Relaxed structures: HfTiO4

In HfTiO4, every Ti atom was replaced by V, Zr or Sn. Each began in the structure of HfTiO4, and the atoms and the lattice relaxed within its symmetry.

HfVO4 (P-4m2), spin-polarized, unstable to distortion according to a learned potential, relaxed in PBE (GPAW) (doubtful):
{"group": "P-4m2", "cell": {"a": 3.49, "c": 5.157}, "sites": [["Hf", "1a", 0, 0, 0], ["O", "2g", 0, 0.5, 0.1999], ["O", "2g", 0, 0.5, 0.6754], ["V", "1c", 0.5, 0.5, 0.5]]}

HfSnO4 (P-4m2), held on the lattice of HfTiO4, relaxed in PBE (GPAW):
{"group": "P-4m2", "cell": {"a": 3.51, "c": 5.232}, "sites": [["Hf", "1a", 0, 0, 0], ["O", "2g", 0, 0.5, 0.1944], ["O", "2g", 0, 0.5, 0.6955], ["Sn", "1c", 0.5, 0.5, 0.5]]}
